Relaxed structures: Ge9Si7

In Ge9Si7, one Ge atom in 27 (site 6 of 9) was replaced by As, In or Sb. All runs used one cell of 48 atoms, in which the atoms and the lattice relaxed.

Ge9Si7 (P3m1), relaxed in r2SCAN (VASP):
{"group": "P3m1", "cell": {"a": 3.924, "c": 25.777}, "sites": [["Ge", "1a", 0, 0, 0.0436], ["Ge", "1a", 0, 0, 0.2056], ["Ge", "1a", 0, 0, 0.5456], ["Ge", "1b", "1/3", "2/3", 0.3294], ["Ge", "1b", "1/3", "2/3", 0.9199], ["Ge", "1c", "2/3", "1/3", 0.0769], ["Ge", "1c", "2/3", "1/3", 0.1724], ["Ge", "1c", "2/3", "1/3", 0.5789], ["Ge", "1c", "2/3", "1/3", 0.6746], ["Si", "1a", 0, 0, 0.2983], ["Si", "1a", 0, 0, 0.4526], ["Si", "1a", 0, 0, 0.7055], ["Si", "1a", 0, 0, 0.7966], ["Si", "1a", 0, 0, 0.951], ["Si", "1b", "1/3", "2/3", 0.4235], ["Si", "1b", "1/3", "2/3", 0.8258]]}

Ge9Si7 (P3m1), relaxed in PBEsol (GPAW):
{"group": "P3m1", "cell": {"a": 3.931, "c": 25.81}, "sites": [["Ge", "1a", 0, 0, 0.4544], ["Ge", "1a", 0, 0, 0.7944], ["Ge", "1a", 0, 0, 0.9564], ["Ge", "1b", "1/3", "2/3", 0.0803], ["Ge", "1b", "1/3", "2/3", 0.6705], ["Ge", "1c", "2/3", "1/3", 0.3254], ["Ge", "1c", "2/3", "1/3", 0.4211], ["Ge", "1c", "2/3", "1/3", 0.8276], ["Ge", "1c", "2/3", "1/3", 0.9231], ["Si", "1a", 0, 0, 0.0492], ["Si", "1a", 0, 0, 0.2034], ["Si", "1a", 0, 0, 0.2944], ["Si", "1a", 0, 0, 0.5475], ["Si", "1a", 0, 0, 0.7016], ["Si", "1b", "1/3", "2/3", 0.1745], ["Si", "1b", "1/3", "2/3", 0.5762]]}

As substituting for Ge (site 6 of 9) in Ge9Si7 (P3m1), 1 in 27, relaxed in r2SCAN (VASP):
{"group": "P31m", "cell": {"a": 6.808, "c": 25.742}, "sites": [["As", "1a", 0, 0, 0.5453], ["Ge", "1a", 0, 0, 0.0437], ["Ge", "1a", 0, 0, 0.2056], ["Ge", "2b", "1/3", "2/3", 0.0436], ["Ge", "2b", "1/3", "2/3", 0.206], ["Ge", "2b", "1/3", "2/3", 0.5439], ["Ge", "3c", 0, 0.3323, 0.6755], ["Ge", "3c", 0, 0.3335, 0.0768], ["Ge", "3c", 0, 0.3336, 0.1726], ["Ge", "3c", 0, 0.3385, 0.5795], ["Ge", "3c", 0, 0.6666, 0.9199], ["Ge", "3c", 0, 0.6676, 0.3294], ["Si", "1a", 0, 0, 0.2983], ["Si", "1a", 0, 0, 0.4513], ["Si", "1a", 0, 0, 0.706], ["Si", "1a", 0, 0, 0.797], ["Si", "1a", 0, 0, 0.9508], ["Si", "2b", "1/3", "2/3", 0.2988], ["Si", "2b", "1/3", "2/3", 0.4513], ["Si", "2b", "1/3", "2/3", 0.7055], ["Si", "2b", "1/3", "2/3", 0.7967], ["Si", "2b", "1/3", "2/3", 0.9508], ["Si", "3c", 0, 0.6661, 0.4237], ["Si", "3c", 0, 0.6665, 0.8256]]}

As substituting for Ge (site 6 of 9) in Ge9Si7 (P3m1), 1 in 27, relaxed in PBEsol (GPAW):
{"group": "P31m", "cell": {"a": 6.82, "c": 25.767}, "sites": [["As", "1a", 0, 0, 0.5453], ["Ge", "1a", 0, 0, 0.0436], ["Ge", "1a", 0, 0, 0.2056], ["Ge", "2b", "1/3", "2/3", 0.0435], ["Ge", "2b", "1/3", "2/3", 0.2061], ["Ge", "2b", "1/3", "2/3", 0.5438], ["Ge", "3c", 0, 0.3321, 0.6756], ["Ge", "3c", 0, 0.3335, 0.0768], ["Ge", "3c", 0, 0.3337, 0.1726], ["Ge", "3c", 0, 0.3382, 0.5796], ["Ge", "3c", 0, 0.6666, 0.9197], ["Ge", "3c", 0, 0.6678, 0.3295], ["Si", "1a", 0, 0, 0.2984], ["Si", "1a", 0, 0, 0.4513], ["Si", "1a", 0, 0, 0.7062], ["Si", "1a", 0, 0, 0.7972], ["Si", "1a", 0, 0, 0.9506], ["Si", "2b", "1/3", "2/3", 0.299], ["Si", "2b", "1/3", "2/3", 0.4511], ["Si", "2b", "1/3", "2/3", 0.7056], ["Si", "2b", "1/3", "2/3", 0.7967], ["Si", "2b", "1/3", "2/3", 0.9505], ["Si", "3c", 0, 0.6662, 0.4239], ["Si", "3c", 0, 0.6664, 0.8253]]}

In substituting for Ge (site 6 of 9) in Ge9Si7 (P3m1), 1 in 27, relaxed in r2SCAN (VASP):
{"group": "P31m", "cell": {"a": 6.801, "c": 25.946}, "sites": [["Ge", "1a", 0, 0, 0.0434], ["Ge", "1a", 0, 0, 0.2054], ["Ge", "2b", "1/3", "2/3", 0.0435], ["Ge", "2b", "1/3", "2/3", 0.2043], ["Ge", "2b", "1/3", "2/3", 0.5455], ["Ge", "3c", 0, 0.3326, 0.1714], ["Ge", "3c", 0, 0.3331, 0.0767], ["Ge", "3c", 0, 0.3379, 0.6765], ["Ge", "3c", 0, 0.3477, 0.5822], ["Ge", "3c", 0, 0.6637, 0.3276], ["Ge", "3c", 0, 0.6672, 0.9205], ["In", "1a", 0, 0, 0.5436], ["Si", "1a", 0, 0, 0.2978], ["Si", "1a", 0, 0, 0.4464], ["Si", "1a", 0, 0, 0.7058], ["Si", "1a", 0, 0, 0.7969], ["Si", "1a", 0, 0, 0.9516], ["Si", "2b", "1/3", "2/3", 0.2961], ["Si", "2b", "1/3", "2/3", 0.4519], ["Si", "2b", "1/3", "2/3", 0.7085], ["Si", "2b", "1/3", "2/3", 0.7986], ["Si", "2b", "1/3", "2/3", 0.9514], ["Si", "3c", 0, 0.6652, 0.4212], ["Si", "3c", 0, 0.6676, 0.8271]]}

In substituting for Ge (site 6 of 9) in Ge9Si7 (P3m1), 1 in 27, relaxed in PBEsol (GPAW):
{"group": "P31m", "cell": {"a": 6.813, "c": 25.994}, "sites": [["Ge", "1a", 0, 0, 0.0432], ["Ge", "1a", 0, 0, 0.2058], ["Ge", "2b", "1/3", "2/3", 0.0433], ["Ge", "2b", "1/3", "2/3", 0.2044], ["Ge", "2b", "1/3", "2/3", 0.5456], ["Ge", "3c", 0, 0.3323, 0.1714], ["Ge", "3c", 0, 0.333, 0.0767], ["Ge", "3c", 0, 0.3376, 0.6764], ["Ge", "3c", 0, 0.3458, 0.582], ["Ge", "3c", 0, 0.6634, 0.328], ["Ge", "3c", 0, 0.6672, 0.9202], ["In", "1a", 0, 0, 0.5435], ["Si", "1a", 0, 0, 0.2983], ["Si", "1a", 0, 0, 0.4466], ["Si", "1a", 0, 0, 0.7057], ["Si", "1a", 0, 0, 0.7967], ["Si", "1a", 0, 0, 0.9513], ["Si", "2b", "1/3", "2/3", 0.2963], ["Si", "2b", "1/3", "2/3", 0.452], ["Si", "2b", "1/3", "2/3", 0.7085], ["Si", "2b", "1/3", "2/3", 0.7986], ["Si", "2b", "1/3", "2/3", 0.9511], ["Si", "3c", 0, 0.6649, 0.4216], ["Si", "3c", 0, 0.6677, 0.8267]]}

Sb substituting for Ge (site 6 of 9) in Ge9Si7 (P3m1), 1 in 27, relaxed in r2SCAN (VASP):
{"group": "P31m", "cell": {"a": 6.829, "c": 25.834}, "sites": [["Ge", "1a", 0, 0, 0.0437], ["Ge", "1a", 0, 0, 0.2052], ["Ge", "2b", "1/3", "2/3", 0.0436], ["Ge", "2b", "1/3", "2/3", 0.2049], ["Ge", "2b", "1/3", "2/3", 0.5436], ["Ge", "3c", 0, 0.3332, 0.1721], ["Ge", "3c", 0, 0.3333, 0.0766], ["Ge", "3c", 0, 0.3355, 0.6774], ["Ge", "3c", 0, 0.3562, 0.5819], ["Ge", "3c", 0, 0.6657, 0.3277], ["Ge", "3c", 0, 0.6671, 0.9205], ["Sb", "1a", 0, 0, 0.5455], ["Si", "1a", 0, 0, 0.2978], ["Si", "1a", 0, 0, 0.4456], ["Si", "1a", 0, 0, 0.7061], ["Si", "1a", 0, 0, 0.7973], ["Si", "1a", 0, 0, 0.9513], ["Si", "2b", "1/3", "2/3", 0.2973], ["Si", "2b", "1/3", "2/3", 0.4506], ["Si", "2b", "1/3", "2/3", 0.7078], ["Si", "2b", "1/3", "2/3", 0.7984], ["Si", "2b", "1/3", "2/3", 0.9511], ["Si", "3c", 0, 0.6635, 0.4218], ["Si", "3c", 0, 0.6673, 0.8265]]}

Sb substituting for Ge (site 6 of 9) in Ge9Si7 (P3m1), 1 in 27, relaxed in PBEsol (GPAW):
{"group": "P31m", "cell": {"a": 6.839, "c": 25.853}, "sites": [["Ge", "1a", 0, 0, 0.0437], ["Ge", "1a", 0, 0, 0.2053], ["Ge", "2b", "1/3", "2/3", 0.0435], ["Ge", "2b", "1/3", "2/3", 0.205], ["Ge", "2b", "1/3", "2/3", 0.5435], ["Ge", "3c", 0, 0.3331, 0.1721], ["Ge", "3c", 0, 0.3333, 0.0765], ["Ge", "3c", 0, 0.3353, 0.6774], ["Ge", "3c", 0, 0.3554, 0.5818], ["Ge", "3c", 0, 0.6658, 0.328], ["Ge", "3c", 0, 0.6671, 0.9203], ["Sb", "1a", 0, 0, 0.5454], ["Si", "1a", 0, 0, 0.2981], ["Si", "1a", 0, 0, 0.4457], ["Si", "1a", 0, 0, 0.7061], ["Si", "1a", 0, 0, 0.7973], ["Si", "1a", 0, 0, 0.9511], ["Si", "2b", "1/3", "2/3", 0.2975], ["Si", "2b", "1/3", "2/3", 0.4504], ["Si", "2b", "1/3", "2/3", 0.7078], ["Si", "2b", "1/3", "2/3", 0.7984], ["Si", "2b", "1/3", "2/3", 0.9508], ["Si", "3c", 0, 0.6635, 0.4221], ["Si", "3c", 0, 0.6673, 0.8261]]}
